Crystal record: Sn3Sb2As (Immm)

This crystal was modelled from SnAs (Fm-3m) by replacing 66.7% of the As by Sb in an ordered pattern.

Method
PBE: plane-wave DFT (VASP), gave the structure

Computing times, on virtual CPUs of a shared server
Method | k-points | One run
PBE (VASP) | 9×9×9 | 3.5 min on 1 CPU
One run is the wall time to compute the 6-atom cell from scratch, at fixed geometry with those k-points, plus any analysis of its bands, orbitals and charges, which differs between methods.

The plasma energy is the unscreened one, from the bands' slopes on the Fermi surface, which was sampled on a fine grid of its own, and not on the k-mesh. It is not the plasmon's energy, which is shifted by transitions between bands. Among metals that have been measured, Drude fits to optical data mostly come within 10% of such values for simple and noble metals. They are up to about 40% lower for transition metals and their compounds, and lower still for strongly correlated ones. The mean over directions is a root mean square. The product ρλ of resistivity and mean free path follows from the Fermi surface alone, which was sampled on a fine grid of its own, and not on the k-mesh. It assumes one mean free path λ for all electrons, and gives neither ρ nor λ by itself. The smaller it is, the less resistivity a thin film's or wire's surfaces add. As a guide to real films it is rough: among metals that have been measured, fits to resistivity against thickness match it for some, and are larger for most, at times tenfold. The mean over directions is a harmonic one.

Structure
data_Sn3Sb2As
_symmetry_space_group_name_H-M 'Immm'
_symmetry_Int_Tables_number 71
_cell_length_a 4.277
_cell_length_b 6.078
_cell_length_c 12.894
_cell_angle_alpha 90
_cell_angle_beta 90
_cell_angle_gamma 90
loop_
_atom_site_label
_atom_site_fract_x
_atom_site_fract_y
_atom_site_fract_z
Sb1 0 0 0.17
As1 0 0 0.5
Sn1 0 0.5 0.1527
Sn2 0.5 0 0

Properties
Property | PBE
Formation energy (eV/atom) | −0.004
Volume per atom (Å³) | 27.93
Drude plasma energy (mean over directions), in eV | 7.71
Resistivity times mean free path, ρλ (mean over directions), in 10⁻¹⁶ Ω m² | 10.4

It has no band gap in PBE, and the states at the Fermi level are mainly Sb p and Sn p. Local-orbital LDA in the program CP2K disagrees on the volume per atom, giving 25.96 Å³.

Stability
At 0 K, local-orbital LDA in the program CP2K finds it unstable, with imaginary vibration at the zone centre (down to 45i cm⁻¹). Its PBE energy of mixing from SnAs and SnSb in the Fm-3m structure is +13 meV/atom.